Relaxed structures: In2TeS4

One point defect at a time was put into In2TeS4: S vacancy; In vacancy; Te vacancy. The perfect cell has 28 atoms. Its lattice was held, and the atoms relaxed.

In2TeS4 (I4/m), relaxed in PBEsol:
{"group": "I4/m", "cell": {"a": 7.257, "c": 6.74}, "sites": [["In", "4d", 0, 0.5, 0.25], ["S", "8h", 0.1772, 0.3189, 0.5], ["Te", "2a", 0, 0, 0]]}

A neutral S vacancy in In2TeS4 (I4/m), 28-atom cell, relaxed in r2SCAN:
27
Lattice="0 7.4208 -6.7966 7.4208 0 6.7966 7.4208 0 -6.7966" pbc="T T T"
S 8.678 4.836 -10.065
In 7.242 3.5 -8.535
In 3.814 7.282 -8.47
In 11.215 7.363 -8.518
Te 7.398 1.12 -6.797
S 6.233 4.954 -6.797
S 2.359 6.249 -6.797
S 9.9 6.179 -6.797
In 7.242 3.5 -5.059
In 3.814 7.282 -5.123
In 11.215 7.363 -5.075
Te 11.098 3.586 -3.504
S 8.678 4.836 -3.528
S 2.504 1.245 -3.355
S 9.925 1.245 -3.442
S 5.058 6.037 -3.369
S 12.479 6.037 -3.428
Te 3.678 3.586 -3.292
S 6.017 2.366 -3.212
In 7.364 3.829 -1.653
Te 7.487 0.079 0
S 5.098 1.223 0
S 12.337 1.5 0
S 8.675 2.409 0
S 6.129 5.116 0
In 7.364 3.829 1.653
S 6.017 2.366 3.212

A neutral S vacancy in In2TeS4 (I4/m), 28-atom cell, relaxed in PBEsol:
27
Lattice="0 7.2574 -6.7399 7.2574 0 6.7399 7.2574 0 -6.7399" pbc="T T T"
S 8.479 4.786 -9.961
In 7.166 3.289 -8.443
In 3.732 7.234 -8.424
In 10.938 7.234 -8.429
Te 7.28 0.869 -6.74
S 6.111 4.795 -6.74
S 9.677 5.93 -6.74
S 2.219 6.241 -6.74
Te 7.342 7.228 -6.74
In 3.732 7.234 -5.056
In 10.938 7.234 -5.051
In 7.166 3.289 -5.037
S 8.479 4.786 -3.519
S 9.605 1.246 -3.388
Te 10.857 3.573 -3.447
S 12.233 5.931 -3.395
Te 3.6 3.573 -3.293
S 4.976 5.931 -3.345
S 5.891 2.239 -3.176
In 7.215 3.722 -1.642
S 5.005 1.287 0
S 12.021 1.535 0
S 8.556 2.351 0
S 5.966 5.033 0
In 7.215 3.722 1.642
S 5.891 2.239 3.176
S 9.605 1.246 3.388

A neutral In vacancy in In2TeS4 (I4/m), 28-atom cell, spin-polarized, relaxed in r2SCAN:
{"group": "I-4", "cell": {"a": 10.495, "c": 13.593}, "sites": [["In", "2b", 0, 0, 0.5], ["In", "2c", 0, 0.5, 0.25], ["In", "2d", 0, 0.5, 0.75], ["In", "4e", 0, 0, 0.2486], ["In", "4f", 0, 0.5, 0.0046], ["S", "8g", 0.0001, 0.8259, 0.3746], ["S", "8g", 0.0023, 0.678, 0.1278], ["S", "8g", 0.0084, 0.6731, 0.6228], ["S", "8g", 0.0085, 0.1867, 0.8658], ["Te", "8g", 0.2328, 0.2468, 0.8553]]}

A neutral In vacancy in In2TeS4 (I4/m), 28-atom cell, spin-polarized, relaxed in PBEsol:
{"group": "I-4", "cell": {"a": 10.264, "c": 13.48}, "sites": [["In", "2b", 0, 0, 0.5], ["In", "2c", 0, 0.5, 0.25], ["In", "2d", 0, 0.5, 0.75], ["In", "4e", 0, 0, 0.2458], ["In", "4f", 0, 0.5, 0.0051], ["S", "8g", 0.0007, 0.3174, 0.1285], ["S", "8g", 0.0017, 0.6777, 0.622], ["S", "8g", 0.0026, 0.1955, 0.8628], ["S", "8g", 0.0031, 0.822, 0.3742], ["Te", "8g", 0.2372, 0.2501, 0.8531]]}

A neutral Te vacancy in In2TeS4 (I4/m), 28-atom cell, spin-polarized, relaxed in r2SCAN:
{"group": "I4/m", "cell": {"a": 10.495, "c": 13.593}, "sites": [["In", "16i", 0.2357, 0.7524, 0.122], ["S", "8h", 0.065, 0.7426, 0], ["S", "8h", 0.0826, 0.757, 0.5], ["S", "16i", 0.0765, 0.2557, 0.2511], ["Te", "2b", 0, 0, 0.5], ["Te", "4d", 0, 0.5, 0.25]]}

A neutral Te vacancy in In2TeS4 (I4/m), 28-atom cell, spin-polarized, relaxed in PBEsol:
{"group": "I4/m", "cell": {"a": 10.264, "c": 13.48}, "sites": [["In", "16i", 0.2342, 0.7541, 0.1222], ["S", "8h", 0.0586, 0.7394, 0], ["S", "8h", 0.0799, 0.7517, 0.5], ["S", "16i", 0.0721, 0.2501, 0.2523], ["Te", "2b", 0, 0, 0.5], ["Te", "4d", 0, 0.5, 0.25]]}
